Relaxed structures: BaTiO3

In strained BaTiO3, one O atom in 18 (5-fold site) was replaced by N or F. All runs used one cell of 30 atoms, in which the atoms and the lattice normal to the strained plane relaxed.

BaTiO3 (P4mm), under -2.4% of biaxial strain in the (001) plane, relaxed in PBE (VASP) (doubtful):
{"group": "P4mm", "cell": {"a": 3.9, "c": 4.489}, "sites": [["Ba", "1a", 0, 0, 0.6087], ["O", "1b", 0.5, 0.5, 0.5218], ["O", "2c", 0, 0.5, 0.0541], ["Ti", "1b", 0.5, 0.5, 0.1213]]}

F substituting for O (5-fold site) in BaTiO3 (P4mm), under -2.4% of biaxial strain in the (001) plane, 1 in 18, relaxed in PBE (VASP):
30
Lattice="-3.9001 -3.9004 -4.253 -3.9001 3.9004 -4.253 3.9012 0 -8.5069" pbc="T T T"
Ti -3.902 0 -16.749
Ba -1.958 -1.966 -14.556
O -3.926 0 -14.594
Ba -1.958 1.966 -14.556
Ti -3.912 0 -12.705
O 0.002 -1.954 -12.462
O -5.846 0 -12.463
O -1.972 0 -12.483
O 0.002 1.954 -12.462
Ti 0 0 -12.32
F -3.91 0 -10.351
O -0.006 0 -10.428
Ba -1.974 -1.926 -10.326
Ba -1.974 1.926 -10.326
O -0.011 -1.962 -8.228
O -3.89 -1.947 -8.192
O -5.835 0 -8.207
O -1.965 0 -8.237
O 1.952 0 -8.235
O -3.89 1.947 -8.192
O -0.011 1.962 -8.228
Ti -0.008 0 -8.078
Ti -3.887 0 -7.959
O 0.006 0 -6.189
O -3.878 0 -6.123
Ba -1.915 -1.947 -6.012
Ba -1.915 1.947 -6.012
O -1.932 0 -3.963
Ti 0.016 0 -3.797
O 0.016 0 -1.851
